Relaxed structures: Hf2Nb3

Biaxial strain was applied to Hf2Nb3 in the (100) plane. Positive strain is tensile. The atoms and the rest of the lattice relaxed, so that the only stress is the imposed one.

Hf2Nb3 (Fmmm), -0.75% biaxial strain in the (100) plane, relaxed in PBE (VASP):
{"group": "Fmmm", "cell": {"a": 3.419, "b": 4.886, "c": 23.391}, "sites": [["Hf", "8i", 0, 0, 0.3992], ["Nb", "4a", 0, 0, 0], ["Nb", "8i", 0, 0, 0.2048]]}

Hf2Nb3 (Fmmm), +0.75% biaxial strain in the (100) plane, relaxed in PBE (VASP):
{"group": "Fmmm", "cell": {"a": 3.345, "b": 4.96, "c": 23.744}, "sites": [["Hf", "8i", 0, 0, 0.399], ["Nb", "4a", 0, 0, 0], ["Nb", "8i", 0, 0, 0.2052]]}

Hf2Nb3 (Fmmm), +1.5% biaxial strain in the (100) plane, relaxed in PBE (VASP):
{"group": "Fmmm", "cell": {"a": 3.312, "b": 4.997, "c": 23.921}, "sites": [["Hf", "8i", 0, 0, 0.3988], ["Nb", "4a", 0, 0, 0], ["Nb", "8i", 0, 0, 0.2053]]}

Hf2Nb3 (Fmmm), +1.5% biaxial strain in the (100) plane, other dimensions held, relaxed in PBE (VASP):
{"group": "Fmmm", "cell": {"a": 3.381, "b": 4.997, "c": 23.921}, "sites": [["Hf", "8i", 0, 0, 0.3991], ["Nb", "4a", 0, 0, 0], ["Nb", "8i", 0, 0, 0.2056]]}
